Relaxed structures: InCuHfSe3

In InCuHfSe3, every In atom was replaced by Ag or Tl. Each began in the structure of InCuHfSe3, and the atoms and the lattice relaxed within its symmetry.

InCuHfSe3 (Cmcm), relaxed in r2SCAN (VASP):
{"group": "Cmcm", "cell": {"a": 3.821, "b": 14.47, "c": 10.091}, "sites": [["Cu", "4c", 0, 0.4621, 0.75], ["Hf", "4a", 0, 0, 0], ["In", "4c", 0, 0.253, 0.25], ["Se", "4c", 0, 0.0668, 0.75], ["Se", "8f", 0, 0.3733, 0.549]]}

AgCuHfSe3 (Cmcm), unstable to distortion according to a learned potential, relaxed in r2SCAN (VASP):
{"group": "Cmcm", "cell": {"a": 3.767, "b": 12.971, "c": 10.131}, "sites": [["Ag", "4c", 0, 0.2289, 0.25], ["Cu", "4c", 0, 0.4646, 0.75], ["Hf", "4a", 0, 0, 0], ["Se", "4c", 0, 0.0867, 0.75], ["Se", "8f", 0, 0.3609, 0.5544]]}

TlCuHfSe3 (Cmcm), relaxed in r2SCAN (VASP):
{"group": "Cmcm", "cell": {"a": 3.843, "b": 14.699, "c": 10.127}, "sites": [["Cu", "4c", 0, 0.4624, 0.75], ["Hf", "4a", 0, 0, 0], ["Se", "4c", 0, 0.0645, 0.75], ["Se", "8f", 0, 0.3761, 0.5485], ["Tl", "4c", 0, 0.2516, 0.25]]}

AgCuHfSe3 (Cmcm), held on the lattice of InCuHfSe3, relaxed in r2SCAN (VASP):
{"group": "Cmcm", "cell": {"a": 3.823, "b": 14.465, "c": 10.091}, "sites": [["Ag", "4c", 0, 0.1686, 0.25], ["Cu", "4c", 0, 0.468, 0.75], ["Hf", "4a", 0, 0, 0], ["Se", "4c", 0, 0.0719, 0.75], ["Se", "8f", 0, 0.3716, 0.5464]]}
